Relaxed structures: La5CoAu2

Films of La5CoAu2 with (100) faces were cut to different thicknesses. Each has the bulk's composition, and bare surfaces. Indices refer to the conventional cell of the ordered crystal (Pbam). The in-plane lattice was held at the bulk's, and all atoms relaxed.

La5CoAu2 (Pbam), relaxed in PBEsol:
{"group": "Pbam", "cell": {"a": 8.986, "b": 12.395, "c": 3.971}, "sites": [["Au", "4h", 0.0763, 0.8227, 0.5], ["Co", "2c", 0, 0.5, 0], ["La", "2a", 0, 0, 0], ["La", "4g", 0.145, 0.2944, 0], ["La", "4h", 0.1709, 0.5701, 0.5]]}

The (100) surface of La5CoAu2 (Pbam), 4.5 Å film, relaxed in r2SCAN:
8
Lattice="12.8325 0 0 0 4.0133 0 0 0 16.0869" pbc="T T F"
La 4.074 0 6.433
La 7.689 2.007 6.723
Au 2.329 2.007 7.86
La 0 0 8.043
Co 6.416 0 8.043
Au 10.503 2.007 8.226
La 5.144 2.007 9.364
La 8.759 0 9.654

The (100) surface of La5CoAu2 (Pbam), 4.5 Å film, relaxed in PBEsol:
8
Lattice="12.3942 0 0 0 3.9713 0 0 0 16.0869" pbc="T T F"
La 3.989 0 6.415
La 7.481 1.986 6.726
Au 2.259 1.986 7.815
La 0 0 8.043
Co 6.197 0 8.043
Au 10.135 1.986 8.272
La 4.913 1.986 9.361
La 8.405 0 9.672

The (100) surface of La5CoAu2 (Pbam), 9.0 Å film, relaxed in r2SCAN:
16
Lattice="12.8325 0 0 0 4.0133 0 0 0 20.5777" pbc="T T F"
La 7.521 2.007 6.692
La 3.864 0 6.883
La 12.717 0 7.505
Au 10.474 2.007 7.96
Co 6.471 0 8.126
Au 2.107 2.007 8.398
La 5.619 2.007 9.648
La 8.974 0 9.739
La 2.558 0 10.839
La 12.035 2.007 10.929
Au 8.523 2.007 12.18
Co 0.055 0 12.452
Au 4.058 2.007 12.618
La 6.3 0 13.073
La 10.28 0 13.694
La 1.105 2.007 13.885

The (100) surface of La5CoAu2 (Pbam), 9.0 Å film, relaxed in PBEsol:
16
Lattice="12.3942 0 0 0 3.9713 0 0 0 20.5777" pbc="T T F"
La 7.237 1.986 6.705
La 3.762 0 7.039
La 12.296 0 7.404
Au 10.106 1.986 7.84
Co 6.253 0 8.196
Au 2.003 1.986 8.509
La 8.693 0 9.648
La 5.424 1.986 9.801
La 11.621 1.986 10.777
La 2.496 0 10.93
Au 8.2 1.986 12.069
Co 0.056 0 12.382
Au 3.909 1.986 12.738
La 6.099 0 13.173
La 9.959 0 13.539
La 1.039 1.986 13.872

The (100) surface of La5CoAu2 (Pbam), 13.5 Å film, relaxed in r2SCAN:
24
Lattice="12.8325 0 0 0 4.0133 0 0 0 25.0684" pbc="T T F"
La 7.558 2.007 6.539
La 3.895 0 6.752
La 0.047 0 7.787
Au 10.557 2.007 7.893
Co 6.483 0 7.955
Au 2.31 2.007 8.49
La 5.599 2.007 9.459
La 9.006 0 9.563
La 2.613 0 11.023
La 11.978 2.007 11.06
Au 8.674 2.007 12.074
Co 0 0 12.534
La 6.416 0 12.534
Au 4.159 2.007 12.994
La 10.22 0 14.046
La 0.855 2.007 14.008
La 3.827 0 15.506
La 7.234 2.007 15.61
Au 10.523 2.007 16.579
Co 6.349 0 17.114
Au 2.275 2.007 17.176
La 12.785 0 17.281
La 8.937 0 18.316
La 5.274 2.007 18.53

The (100) surface of La5CoAu2 (Pbam), 13.5 Å film, relaxed in PBEsol:
24
Lattice="12.3942 0 0 0 3.9713 0 0 0 25.0684" pbc="T T F"
La 7.322 1.986 6.53
La 3.826 0 6.801
La 0.075 0 7.821
Au 10.191 1.986 7.814
Co 6.257 0 7.972
Au 2.274 1.986 8.573
La 8.695 0 9.499
La 5.354 1.986 9.544
La 11.553 1.986 11
La 2.517 0 11.12
Au 8.412 1.986 11.995
Co 0 0 12.534
La 6.197 0 12.534
Au 3.982 1.986 13.073
La 9.878 0 13.948
La 0.842 1.986 14.068
La 7.04 1.986 15.525
La 3.699 0 15.569
Au 10.12 1.986 16.495
Co 6.138 0 17.097
La 12.319 0 17.247
Au 2.203 1.986 17.255
La 8.569 0 18.267
La 5.072 1.986 18.538
